Computed properties of CuAg3In (Cm)

CuAg3In was derived from Ag4In (I4/m) by replacing 25% of the Ag by Cu in an ordered pattern.

How was it computed?
The geometry is from r2SCAN (500 eV cutoff) under symmetry constraints. Values from PBEsol and the machine-learned potential PET-OMAD-S follow a separate relaxation.

Computing times, on virtual CPUs of a shared AMD EPYC server
Method | k-points | One run
r2SCAN | 10×10×10 | 3.7 min on 1 CPU
PBEsol | 10×10×10 | 2.2 min on 1 CPU
r2SCAN+D4 | 10×10×10 | 1.9 min on 1 CPU
PET-OMAD-S | n/a | under 1 s on 1 CPU
One run is the wall time to compute the 5-atom cell from scratch, at fixed geometry with those k-points, plus any analysis of its bands, orbitals and charges, which differs between methods.

The density of states is a broadened average over interpolated bands, and can be 20% or more from the value at the Fermi level itself.

Where are the atoms?
data_CuAg3In
_symmetry_space_group_name_H-M 'Cm'
_symmetry_Int_Tables_number 8
_cell_length_a 9.361
_cell_length_b 3.872
_cell_length_c 6.614
_cell_angle_alpha 90
_cell_angle_beta 134.86
_cell_angle_gamma 90
loop_
_atom_site_label
_atom_site_fract_x
_atom_site_fract_y
_atom_site_fract_z
Cu1 0.3968 0 0.2008
Ag1 0.609 0 0.8088
Ag2 0.1889 0 0.5844
Ag3 0.8068 0 0.4002
In1 0.9985 0 0.0059

What is known of its stability?
At 0 K, r2SCAN finds no imaginary vibration at the zone centre. In r2SCAN it is unstable against its elements.

What does the calculation predict?
Property | Method and value
Formation energy (eV/atom) | r2SCAN gives 0.023, PBEsol gives 0.005, PET-OMAD-S gives 0.010
Volume per atom (Å³) | r2SCAN gives 16.99, PBEsol gives 16.50, PET-OMAD-S gives 16.45
Bulk modulus (GPa) | PBEsol gives 113, PET-OMAD-S gives 106
Density of states within 0.4 eV of E_F (states/eV per atom) | r2SCAN gives 0.28, PBEsol gives 0.29

It has no band gap in r2SCAN.